Relaxed structures: NbN

Films of NbN with (10-10) faces were cut to different thicknesses. Each has the bulk's composition, and bare surfaces. The in-plane lattice was held at the bulk's, and all atoms relaxed.

The (10-10) surface of NbN (P63/mmc), 5.1 Å film, relaxed in r2SCAN (VASP):
8
Lattice="5.5816 0 0 0 2.9692 0 0 0 17.269" pbc="T T F"
Nb 4.186 0 6.724
N 2.813 1.485 7.358
N 5.56 1.485 7.358
Nb 1.395 0 8.108
Nb 4.186 1.485 9.161
N 0.022 0 9.911
N 2.769 0 9.911
Nb 1.395 1.485 10.545

The (10-10) surface of NbN (P63/mmc), 7.7 Å film, relaxed in r2SCAN (VASP):
12
Lattice="5.5816 0 0 0 2.9692 0 0 0 19.8303" pbc="T T F"
Nb 4.186 0 6.69
N 2.81 1.485 7.354
N 5.562 1.485 7.354
Nb 1.395 0 8.112
Nb 4.186 1.485 9.133
N 0 0 9.915
N 2.791 0 9.915
Nb 1.395 1.485 10.697
Nb 4.186 0 11.718
N 0.019 1.485 12.477
N 2.771 1.485 12.477
Nb 1.395 0 13.14

The (10-10) surface of NbN (P63/mmc), 10.2 Å film, relaxed in r2SCAN (VASP):
16
Lattice="5.5816 0 0 0 2.9692 0 0 0 22.3917" pbc="T T F"
Nb 4.186 0 6.668
N 2.811 1.485 7.353
N 5.561 1.485 7.353
Nb 1.395 0 8.132
Nb 4.186 1.485 9.117
N 0.005 0 9.905
N 2.786 0 9.905
Nb 1.395 1.485 10.717
Nb 4.186 0 11.674
N 2.796 1.485 12.487
N 5.577 1.485 12.487
Nb 1.395 0 13.275
Nb 4.186 1.485 14.26
N 0.02 0 15.038
N 2.77 0 15.038
Nb 1.395 1.485 15.724

The (10-10) surface of NbN (P63/mmc), 12.8 Å film, relaxed in r2SCAN (VASP):
20
Lattice="5.5816 0 0 0 2.9692 0 0 0 24.9531" pbc="T T F"
Nb 4.186 0 6.658
N 2.81 1.485 7.343
N 5.562 1.485 7.343
Nb 1.395 0 8.126
Nb 4.186 1.485 9.099
N 0.011 0 9.894
N 2.779 0 9.894
Nb 1.395 1.485 10.728
Nb 4.186 0 11.652
N 0 1.485 12.477
N 2.791 1.485 12.477
Nb 1.395 0 13.301
Nb 4.186 1.485 14.225
N 2.802 0 15.059
N 5.57 0 15.059
Nb 1.395 1.485 15.854
Nb 4.186 0 16.827
N 0.02 1.485 17.61
N 2.771 1.485 17.61
Nb 1.395 0 18.295
